NaSn3 (Pm-3m)

This crystal was built from CaPb3 (Pm-3m) by replacing Ca by Na, then replacing Pb by Sn.

Structure relaxed by PBEsol in the program VASP. Relaxed separately: the machine-learned potential MACE-MPA-0.

Computing times, on virtual CPUs of a shared server
Method | k-points | One run
PBEsol (VASP) | 8×8×8 | 20 s on 1 CPU
MACE-MPA-0 | n/a | under 1 s on 1 CPU
One run is the wall time to compute the 4-atom cell from scratch, at fixed geometry with those k-points, plus any analysis of its bands, orbitals and charges, which differs between methods.

A machine-learned potential finds that this structure, once disturbed, distorts and gains at least 7 meV per atom. The density of states is a broadened average over interpolated bands, and can be 20% or more from the value at the Fermi level itself. The Fermi velocity is from interpolated bands, which at times puts it 10 to 20% too low.

The crystal is cubic (Pm-3m). Its primitive cell in JSON:
{"lattice_angstrom": [[4.6778, 0.0, 0.0], [0.0, 4.6778, 0.0], [0.0, 0.0, 4.6778]], "species": ["Na", "Sn", "Sn", "Sn"], "fractional": [[0.0, 0.0, 0.0], [0.0, 0.5, 0.5], [0.5, 0.5, 0.0], [0.5, 0.0, 0.5]]}

Property | PBEsol | MACE-MPA-0
Formation energy (eV/atom) | −0.150 | −0.114
Volume per atom (Å³) | 25.59 | 26.57
Bulk modulus (GPa) | 44 | 42
Density of states at E_F (states/eV per atom) | 0.43 | n/a
Shear modulus (GPa) | 13 | 14
Debye temperature from elasticity (K) | 165 | 170
Highest phonon at Γ (cm⁻¹) | 173 | 151
Mean Fermi velocity (10⁵ m/s) | 7.1 | n/a

It has no band gap in PBEsol, and the states at the Fermi level are mainly Sn p. With 10×10×10 k-points in place of 8×8×8, PBEsol gives a mean Fermi velocity of 8.9 × 10⁵ m/s.

At 0 K, PBEsol finds no imaginary vibration at the zone centre.